Relaxed structures: Tl3AsS3

Biaxial strain was applied to Tl3AsS3 in the (0001) plane. Positive strain is tensile. The atoms and the rest of the lattice relaxed, so that the only stress is the imposed one.

Tl3AsS3 (R3m), relaxed in LAK (VASP):
{"group": "R3m", "cell": {"a": 10.061, "c": 7.234}, "sites": [["As", "3a", 0, 0, 0.4394], ["S", "9b", 0.0981, 0.5491, 0.9726], ["Tl", "9b", 0.0655, 0.5327, 0.5392]]}

Tl3AsS3 (R3m), relaxed in vdW-DF-cx (SIESTA):
{"group": "R3m", "cell": {"a": 9.523, "c": 6.963}, "sites": [["As", "3a", 0, 0, 0.4535], ["S", "9b", 0.0815, 0.5408, 0.9736], ["Tl", "9b", 0.0781, 0.5391, 0.5336]]}

Tl3AsS3 (R3m), -1.6% biaxial strain in the (0001) plane, relaxed in PBEsol (VASP):
{"group": "R3m", "cell": {"a": 9.295, "c": 7.107}, "sites": [["As", "3a", 0, 0, 0.445], ["S", "9b", 0.0813, 0.5407, 0.9681], ["Tl", "9b", 0.0803, 0.5401, 0.5419]]}

Tl3AsS3 (R3m), -1.6% biaxial strain in the (0001) plane, relaxed in LDA (GPAW):
{"group": "R3m", "cell": {"a": 9.082, "c": 7.022}, "sites": [["As", "3a", 0, 0, 0.4471], ["S", "9b", 0.0771, 0.5386, 0.9665], ["Tl", "9b", 0.0836, 0.5418, 0.5428]]}

Tl3AsS3 (R3m), -1.6% biaxial strain in the (0001) plane, relaxed in LAK (VASP):
{"group": "R3m", "cell": {"a": 9.901, "c": 7.377}, "sites": [["As", "3a", 0, 0, 0.4361], ["S", "9b", 0.0951, 0.5475, 0.97], ["Tl", "9b", 0.0703, 0.5352, 0.5429]]}

Tl3AsS3 (R3m), -1.6% biaxial strain in the (0001) plane, relaxed in vdW-DF-cx (SIESTA):
{"group": "R3m", "cell": {"a": 9.371, "c": 7.086}, "sites": [["As", "3a", 0, 0, 0.4516], ["S", "9b", 0.0787, 0.5394, 0.9712], ["Tl", "9b", 0.0814, 0.5407, 0.5367]]}

Tl3AsS3 (R3m), -0.8% biaxial strain in the (0001) plane, relaxed in PBEsol (VASP):
{"group": "R3m", "cell": {"a": 9.371, "c": 7.04}, "sites": [["As", "3a", 0, 0, 0.4463], ["S", "9b", 0.0829, 0.5414, 0.9693], ["Tl", "9b", 0.0785, 0.5393, 0.5403]]}

Tl3AsS3 (R3m), -0.8% biaxial strain in the (0001) plane, relaxed in LDA (GPAW):
{"group": "R3m", "cell": {"a": 9.156, "c": 6.957}, "sites": [["As", "3a", 0, 0, 0.4484], ["S", "9b", 0.0788, 0.5394, 0.9677], ["Tl", "9b", 0.0822, 0.5411, 0.5412]]}

Tl3AsS3 (R3m), -0.8% biaxial strain in the (0001) plane, relaxed in LAK (VASP):
{"group": "R3m", "cell": {"a": 9.981, "c": 7.298}, "sites": [["As", "3a", 0, 0, 0.4382], ["S", "9b", 0.0966, 0.5483, 0.9716], ["Tl", "9b", 0.0677, 0.5339, 0.5407]]}

Tl3AsS3 (R3m), -0.8% biaxial strain in the (0001) plane, relaxed in vdW-DF-cx (SIESTA):
{"group": "R3m", "cell": {"a": 9.447, "c": 7.023}, "sites": [["As", "3a", 0, 0, 0.4526], ["S", "9b", 0.0802, 0.5401, 0.9723], ["Tl", "9b", 0.0798, 0.5399, 0.5351]]}

Tl3AsS3 (R3m), +0.8% biaxial strain in the (0001) plane, relaxed in PBEsol (VASP):
{"group": "R3m", "cell": {"a": 9.522, "c": 6.912}, "sites": [["As", "3a", 0, 0, 0.4491], ["S", "9b", 0.0859, 0.5429, 0.9719], ["Tl", "9b", 0.0744, 0.5372, 0.5367]]}

Tl3AsS3 (R3m), +0.8% biaxial strain in the (0001) plane, relaxed in LDA (GPAW):
{"group": "R3m", "cell": {"a": 9.304, "c": 6.828}, "sites": [["As", "3a", 0, 0, 0.4509], ["S", "9b", 0.0817, 0.5408, 0.9701], ["Tl", "9b", 0.0787, 0.5394, 0.5379]]}

Tl3AsS3 (R3m), +0.8% biaxial strain in the (0001) plane, relaxed in LAK (VASP):
{"group": "R3m", "cell": {"a": 10.142, "c": 7.168}, "sites": [["As", "3a", 0, 0, 0.4406], ["S", "9b", 0.0996, 0.5498, 0.9735], ["Tl", "9b", 0.0637, 0.5319, 0.5379]]}

Tl3AsS3 (R3m), +0.8% biaxial strain in the (0001) plane, relaxed in vdW-DF-cx (SIESTA):
{"group": "R3m", "cell": {"a": 9.6, "c": 6.904}, "sites": [["As", "3a", 0, 0, 0.4545], ["S", "9b", 0.0829, 0.5415, 0.9749], ["Tl", "9b", 0.0761, 0.5381, 0.5319]]}

Tl3AsS3 (R3m), +1.6% biaxial strain in the (0001) plane, relaxed in PBEsol (VASP):
{"group": "R3m", "cell": {"a": 9.598, "c": 6.848}, "sites": [["As", "3a", 0, 0, 0.4509], ["S", "9b", 0.0873, 0.5437, 0.9735], ["Tl", "9b", 0.0717, 0.5359, 0.5346]]}

Tl3AsS3 (R3m), +1.6% biaxial strain in the (0001) plane, relaxed in LDA (GPAW):
{"group": "R3m", "cell": {"a": 9.377, "c": 6.766}, "sites": [["As", "3a", 0, 0, 0.4523], ["S", "9b", 0.0831, 0.5416, 0.9716], ["Tl", "9b", 0.0764, 0.5382, 0.536]]}

Tl3AsS3 (R3m), +1.6% biaxial strain in the (0001) plane, relaxed in LAK (VASP):
{"group": "R3m", "cell": {"a": 10.223, "c": 7.102}, "sites": [["As", "3a", 0, 0, 0.4422], ["S", "9b", 0.1011, 0.5506, 0.9748], ["Tl", "9b", 0.0614, 0.5307, 0.5362]]}

Tl3AsS3 (R3m), +1.6% biaxial strain in the (0001) plane, relaxed in vdW-DF-cx (SIESTA):
{"group": "R3m", "cell": {"a": 9.676, "c": 6.844}, "sites": [["As", "3a", 0, 0, 0.4557], ["S", "9b", 0.0843, 0.5421, 0.9763], ["Tl", "9b", 0.074, 0.537, 0.5301]]}

Tl3AsS3 (R3m), +1.6% biaxial strain in the (0001) plane, other dimensions held, relaxed in PBEsol (VASP):
{"group": "R3m", "cell": {"a": 9.598, "c": 6.975}, "sites": [["As", "3a", 0, 0, 0.4463], ["S", "9b", 0.0874, 0.5437, 0.9708], ["Tl", "9b", 0.0724, 0.5362, 0.5388]]}

Tl3AsS3 (R3m), +1.6% biaxial strain in the (0001) plane, other dimensions held, relaxed in LDA (GPAW):
{"group": "R3m", "cell": {"a": 9.377, "c": 6.891}, "sites": [["As", "3a", 0, 0, 0.4481], ["S", "9b", 0.0831, 0.5416, 0.9692], ["Tl", "9b", 0.077, 0.5385, 0.5397]]}

Tl3AsS3 (R3m), +1.6% biaxial strain in the (0001) plane, other dimensions held, relaxed in LAK (VASP):
{"group": "R3m", "cell": {"a": 10.223, "c": 7.233}, "sites": [["As", "3a", 0, 0, 0.438], ["S", "9b", 0.1011, 0.5506, 0.9722], ["Tl", "9b", 0.062, 0.531, 0.5402]]}

Tl3AsS3 (R3m), +1.6% biaxial strain in the (0001) plane, other dimensions held, relaxed in vdW-DF-cx (SIESTA):
{"group": "R3m", "cell": {"a": 9.676, "c": 6.963}, "sites": [["As", "3a", 0, 0, 0.4524], ["S", "9b", 0.0844, 0.5422, 0.9742], ["Tl", "9b", 0.0745, 0.5373, 0.5333]]}
